Relaxed structures: TaSe2

Sheets with different numbers of (0001) layers were taken from layered TaSe2, stacked as in the bulk. Each sheet stands free in vacuum, and its atoms and in-plane lattice relaxed.

A sheet of TaSe2 (R3m), 1 layer, relaxed in PBE+D3(BJ) (VASP):
3
Lattice="3.4563 0 0 -1.7282 2.9933 0 0 0 16.3443" pbc="T T F"
Se 0 1.996 6.505
Ta 0 0 8.172
Se 1.728 0.998 9.838

A sheet of TaSe2 (R3m), 2 layers, relaxed in PBE+D3(BJ) (VASP):
6
Lattice="3.4404 0 0 -1.7202 2.9795 0 0 0 22.525" pbc="T T F"
Se 0 1.986 6.492
Ta 0 0 8.17
Se 1.72 0.993 9.836
Se 0 1.986 12.685
Ta 1.72 0.993 14.361
Se 0 1.986 16.038

A sheet of TaSe2 (R3m), 3 layers, relaxed in PBE+D3(BJ) (VASP):
9
Lattice="3.4374 0 0 -1.7187 2.9768 0 0 0 28.6513" pbc="T T F"
Se 0 1.985 6.5
Ta 0 0 8.182
Se 1.719 0.992 9.849
Se 0 1.985 12.68
Ta 1.719 0.992 14.356
Se 0 1.985 16.023
Se 0 0 18.804
Ta 1.719 0.992 20.47
Se 0 1.985 22.153

A sheet of TaSe2 (R3m), 4 layers, relaxed in PBE+D3(BJ) (VASP):
12
Lattice="3.4359 0 0 -1.718 2.9756 0 0 0 34.8319" pbc="T T F"
Se 0 1.984 6.482
Ta 0 0 8.164
Se 1.718 0.992 9.832
Se 0 1.984 12.668
Ta 1.718 0.992 14.346
Se 0 1.984 16.012
Se 0 0 18.802
Ta 1.718 0.992 20.472
Se 0 1.984 22.147
Se 0 0 25.015
Ta 0 1.984 26.692
Se 0 0 28.372
